Crystal record: LiNi2Si (P63/mmc)

LiNi2Si was built from CaNi2Si (P63/mmc) by replacing Ca by Li.

The geometry is from PBEsol (VASP, 520 eV cutoff) under symmetry constraints. Values from the machine-learned potential SevenNet-l3i5 follow a separate relaxation.

Computing times, on virtual CPUs of a shared server
Method | k-points | One run
PBEsol (VASP) | 11×11×4 | 96 s on 1 CPU
revTPSS (VASP) | 11×11×4 | 5.9 min on 2 CPUs
SevenNet-l3i5 | n/a | under 1 s on 1 CPU
One run is the wall time to compute the 8-atom cell from scratch, at fixed geometry with those k-points, plus any analysis of its bands, orbitals and charges, which differs between methods.

The cell's proportions changed by 28% as it relaxed. The density of states is a broadened average over interpolated bands, and can be 20% or more from the value at the Fermi level itself. The properties listed below are for a state with no moment on Ni.

The crystal is hexagonal (P63/mmc). Its primitive cell in JSON:
{"lattice_angstrom": [[3.8525, 0.0, 0.0], [-1.9263, 3.3364, 0.0], [0.0, 0.0, 7.3942]], "species": ["Si", "Si", "Li", "Li", "Ni", "Ni", "Ni", "Ni"], "fractional": [[0.0, 0.0, 0.5], [0.0, 0.0, 0.0], [0.6667, 0.3333, 0.75], [0.3333, 0.6667, 0.25], [0.6667, 0.3333, 0.4238], [0.3333, 0.6667, 0.5762], [0.3333, 0.6667, 0.9238], [0.6667, 0.3333, 0.0762]]}

Method | Formation energy (eV/atom) | Volume per atom (Å³) | Bulk modulus (GPa) | Density of states at E_F (states/eV per atom)
PBEsol | −0.351 | 11.88 | n/a | 0.56
SevenNet-l3i5 | −0.413 | 12.18 | 129 | n/a

It has no band gap in PBEsol, and the states at the Fermi level are mainly Ni d. With 14×14×5 k-points in place of 11×11×4, PBEsol gives a density of states at E_F of 0.51 states/eV per atom.

At 0 K, SevenNet-l3i5 finds no imaginary vibration in a supercell of 32 atoms.